Relaxed structures: RuCoAl2

A uniaxial stress strained RuCoAl2 along [100]. Positive strain is tensile. Indices refer to the conventional cell of the ordered crystal (I4/mmm). On the cubic axes of the simpler crystal in which Co and Ru aren't told apart, [100] is of the type <110>. The atoms and the rest of the lattice relaxed, so that the only stress is the imposed one.

RuCoAl2 (I4/mmm), relaxed in SCAN (GPAW):
{"group": "I4/mmm", "cell": {"a": 4.099, "c": 11.652}, "sites": [["Al", "4c", 0, 0.5, 0], ["Al", "4d", 0, 0.5, 0.25], ["Co", "4e", 0, 0, 0.376], ["Ru", "4e", 0, 0, 0.1264]]}

RuCoAl2 (I4/mmm), relaxed in PW91 (SIESTA):
{"group": "I4/mmm", "cell": {"a": 4.152, "c": 11.823}, "sites": [["Al", "4c", 0, 0.5, 0], ["Al", "4d", 0, 0.5, 0.25], ["Co", "4e", 0, 0, 0.3755], ["Ru", "4e", 0, 0, 0.1261]]}

RuCoAl2 (I4/mmm), -1% uniaxial strain along [100], relaxed in PBEsol (VASP):
{"group": "Immm", "cell": {"a": 4.062, "b": 4.11, "c": 11.722}, "sites": [["Al", "2b", 0, 0.5, 0.5], ["Al", "2d", 0, 0.5, 0], ["Al", "4j", 0, 0.5, 0.2496], ["Co", "4i", 0, 0, 0.3753], ["Ru", "4i", 0, 0, 0.126]]}

RuCoAl2 (I4/mmm), -1% uniaxial strain along [100], relaxed in PW91 (SIESTA):
{"group": "Immm", "cell": {"a": 4.11, "b": 4.158, "c": 11.871}, "sites": [["Al", "2b", 0, 0.5, 0.5], ["Al", "2d", 0, 0.5, 0], ["Al", "4j", 0, 0.5, 0.2496], ["Co", "4i", 0, 0, 0.3753], ["Ru", "4i", 0, 0, 0.126]]}

RuCoAl2 (I4/mmm), +1% uniaxial strain along [100], relaxed in PBEsol (VASP):
{"group": "Immm", "cell": {"a": 4.097, "b": 4.144, "c": 11.641}, "sites": [["Al", "2b", 0, 0.5, 0.5], ["Al", "2d", 0, 0.5, 0], ["Al", "4j", 0, 0.5, 0.2496], ["Co", "4i", 0, 0, 0.3756], ["Ru", "4i", 0, 0, 0.1262]]}

RuCoAl2 (I4/mmm), +1% uniaxial strain along [100], relaxed in PW91 (SIESTA):
{"group": "Immm", "cell": {"a": 4.148, "b": 4.194, "c": 11.775}, "sites": [["Al", "2b", 0, 0.5, 0.5], ["Al", "2d", 0, 0.5, 0], ["Al", "4j", 0, 0.5, 0.2496], ["Co", "4i", 0, 0, 0.3758], ["Ru", "4i", 0, 0, 0.1263]]}

RuCoAl2 (I4/mmm), +2% uniaxial strain along [100], relaxed in PBEsol (VASP):
{"group": "Immm", "cell": {"a": 4.091, "b": 4.185, "c": 11.606}, "sites": [["Al", "2b", 0, 0.5, 0.5], ["Al", "2d", 0, 0.5, 0], ["Al", "4j", 0, 0.5, 0.2491], ["Co", "4i", 0, 0, 0.3757], ["Ru", "4i", 0, 0, 0.1263]]}

RuCoAl2 (I4/mmm), +2% uniaxial strain along [100], relaxed in SCAN (GPAW):
{"group": "Immm", "cell": {"a": 4.082, "b": 4.181, "c": 11.598}, "sites": [["Al", "2b", 0, 0.5, 0.5], ["Al", "2d", 0, 0.5, 0], ["Al", "4j", 0, 0.5, 0.2492], ["Co", "4i", 0, 0, 0.3763], ["Ru", "4i", 0, 0, 0.1266]]}

RuCoAl2 (I4/mmm), +2% uniaxial strain along [100], relaxed in PW91 (SIESTA):
{"group": "Immm", "cell": {"a": 4.142, "b": 4.235, "c": 11.743}, "sites": [["Al", "2b", 0, 0.5, 0.5], ["Al", "2d", 0, 0.5, 0], ["Al", "4j", 0, 0.5, 0.2491], ["Co", "4i", 0, 0, 0.3759], ["Ru", "4i", 0, 0, 0.1264]]}

RuCoAl2 (I4/mmm), +2% uniaxial strain along [100], other dimensions held, relaxed in PBEsol (VASP):
{"group": "Immm", "cell": {"a": 4.103, "b": 4.185, "c": 11.679}, "sites": [["Al", "2b", 0, 0.5, 0.5], ["Al", "2d", 0, 0.5, 0], ["Al", "4j", 0, 0.5, 0.2492], ["Co", "4i", 0, 0, 0.3756], ["Ru", "4i", 0, 0, 0.1262]]}

RuCoAl2 (I4/mmm), +2% uniaxial strain along [100], other dimensions held, relaxed in PW91 (SIESTA):
{"group": "Immm", "cell": {"a": 4.152, "b": 4.235, "c": 11.823}, "sites": [["Al", "2b", 0, 0.5, 0.5], ["Al", "2d", 0, 0.5, 0], ["Al", "4j", 0, 0.5, 0.2492], ["Co", "4i", 0, 0, 0.3757], ["Ru", "4i", 0, 0, 0.1263]]}
